Relaxed structures: Rb2TeCl6

One point defect at a time was put into Rb2TeCl6: Cl vacancy; Te vacancy; Cl interstitial. The perfect cell has 36 atoms. Its lattice was held, and the atoms relaxed.

A neutral Cl vacancy in Rb2TeCl6 (Fm-3m), 36-atom cell, spin-polarized, relaxed in PBE (GPAW):
{"group": "P4mm", "cell": {"a": 10.483, "c": 10.482}, "sites": [["Cl", "1a", 0, 0, 0.2515], ["Cl", "1a", 0, 0, 0.7627], ["Cl", "1b", 0.5, 0.5, 0.2438], ["Cl", "2c", 0, 0.5, 0.2594], ["Cl", "2c", 0, 0.5, 0.7474], ["Cl", "4e", 0, 0.2442, 0.0093], ["Cl", "4e", 0, 0.2559, 0.5049], ["Cl", "4f", 0.245, 0.5, 0.5097], ["Cl", "4f", 0.2566, 0.5, 0.9728], ["Rb", "4d", 0.2379, 0.2379, 0.7513], ["Rb", "4d", 0.2626, 0.2626, 0.2474], ["Te", "1a", 0, 0, 0.0122], ["Te", "1b", 0.5, 0.5, 0.9677], ["Te", "2c", 0, 0.5, 0.5054]]}

A neutral Te vacancy in Rb2TeCl6 (Fm-3m), 36-atom cell, relaxed in PBE (GPAW):
{"group": "P-1", "cell": {"a": 10.482, "b": 10.483, "c": 10.483, "alpha": 90.0, "beta": 90.0, "gamma": 90.0}, "sites": [["Cl", "2i", 0.0365, 0.7601, 0.4773], ["Cl", "2i", 0.0468, 0.2032, 0.9666], ["Cl", "2i", 0.0493, 0.4829, 0.279], ["Cl", "2i", 0.0974, 0.0407, 0.2796], ["Cl", "2i", 0.2216, 0.0186, 0.6013], ["Cl", "2i", 0.2745, 0.5335, 0.968], ["Cl", "2i", 0.2758, 0.4936, 0.4252], ["Cl", "2i", 0.2778, 0.0696, 0.9629], ["Cl", "2i", 0.4273, 0.5414, 0.72], ["Cl", "2i", 0.4323, 0.7751, 0.9832], ["Cl", "2i", 0.4552, 0.9984, 0.2304], ["Cl", "2i", 0.4912, 0.2697, 0.5444], ["Rb", "2i", 0.1493, 0.7597, 0.7856], ["Rb", "2i", 0.1988, 0.3169, 0.7264], ["Rb", "2i", 0.2121, 0.7456, 0.2141], ["Rb", "2i", 0.2728, 0.2987, 0.1756], ["Te", "1b", 0, 0, 0.5], ["Te", "1d", 0.5, 0, 0], ["Te", "1h", 0.5, 0.5, 0.5]]}

A neutral Cl interstitial in Rb2TeCl6 (Fm-3m), 36-atom cell, spin-polarized, relaxed in PBE (GPAW):
37
Lattice="0 0 10.4825 7.4122 7.4122 0 -7.4122 7.4122 0" pbc="T T T"
Cl 5.436 5.781 0.002
Te 7.376 7.396 0.017
Cl -5.488 9.124 0.014
Cl -1.659 1.952 0.051
Cl 1.975 9.062 0.074
Cl 1.623 5.486 0.197
Rb -3.711 7.719 2.487
Cl 3.317 10.673 2.465
Rb 0.397 3.385 2.623
Cl -0.155 7.637 2.561
Cl 0.005 14.762 2.594
Rb 3.617 7.346 2.705
Cl -3.517 11.125 2.711
Rb 0.02 11.148 2.733
Cl -2.294 4.97 3.165
Cl 1.837 5.445 5.118
Cl -5.373 9.243 5.233
Te 3.743 3.754 5.29
Cl 5.462 5.637 5.325
Cl 2.063 9.281 5.322
Te -3.586 3.768 5.431
Cl -5.475 5.489 5.394
Cl -1.792 9.437 5.426
Cl -1.742 2.028 5.454
Cl -1.961 5.539 6.275
Cl 3.598 3.832 7.831
Cl 3.498 10.866 7.842
Rb 0.049 11.125 7.821
Rb 3.719 7.423 7.863
Rb -3.821 7.621 7.945
Cl -0.023 0.023 7.957
Cl 0.289 7.474 7.955
Rb 0.084 3.712 8.079
Cl -1.994 5.879 10.24
Cl -1.624 9.453 10.313
Te -0.009 7.471 10.476
Cl 1.631 12.88 10.457
